Pd2Pt6In (Imm2)

This crystal was derived from Pt8In (I4/mmm) by replacing 25% of the Pt by Pd in an ordered pattern.

Structure relaxed by r2SCAN in a DFT program. Relaxed separately: the hybrid HISS, PBEsol and the machine-learned potential SevenNet-0.

Computing times, on virtual CPUs of a shared AMD EPYC server
Method | k-points | One run
r2SCAN | 9×9×9 | 3.7 min on 1 CPU
PBEsol | 9×9×9 | 2.2 min on 1 CPU
HISS | 9×9×9 | 99 s on 16 CPUs
SevenNet-0 | n/a | under 1 s on 1 CPU
One run is the wall time to compute the 9-atom cell from scratch, at fixed geometry with those k-points, plus any analysis of its bands, orbitals and charges, which differs between methods.

HISS tends to make a metal's bands too wide and its moments too large, so a GGA is often nearer to measurement. HISS is a doubly range-separated hybrid on PBE, with exact exchange only at middle range. The density of states is a broadened average over interpolated bands, and can be 20% or more from the value at the Fermi level itself.

The crystal is orthorhombic (Imm2). Its primitive cell in fractional coordinates:
a, b, c = 6.282, 6.282, 6.282 Å; α, β, γ = 95.56°, 95.69°, 143.51°
In 0 0.9975 0.9975
Pd 0.3332 0.3333 0.6665
Pd 0.6668 0.3333 0
Pt 0.6679 0.6679 0.3359
Pt 0.3321 0.6679 0
Pt 0 0.3335 0.3335
Pt 0 0.6648 0.6648
Pt 0.3343 0.0009 0.3352
Pt 0.6657 0.0009 0.6665

Property | r2SCAN | HISS | PBEsol | SevenNet-0
Formation energy (eV/atom) | −0.229 | n/a | −0.198 | −0.167
Volume per atom (Å³) | 15.56 | 15.32 | 15.28 | 16.15
Bulk modulus (GPa) | 230 | n/a | 243 | 210
Density of states within 0.4 eV of E_F (states/eV per atom) | 0.94 | 0.62 | 1.00 | n/a
Shear modulus (GPa) | 65 | n/a | 72 | 42
Debye temperature from elasticity (K) | 257 | n/a | 270 | 209

It has no band gap in r2SCAN, and the states at the Fermi level are mainly Pt d and Pd d. It has none in HISS either.

At 0 K, PBEsol finds no imaginary vibration at the zone centre. Its r2SCAN energy of mixing from Pt8In and Pd8In in the I4/mmm structure is −24 meV/atom.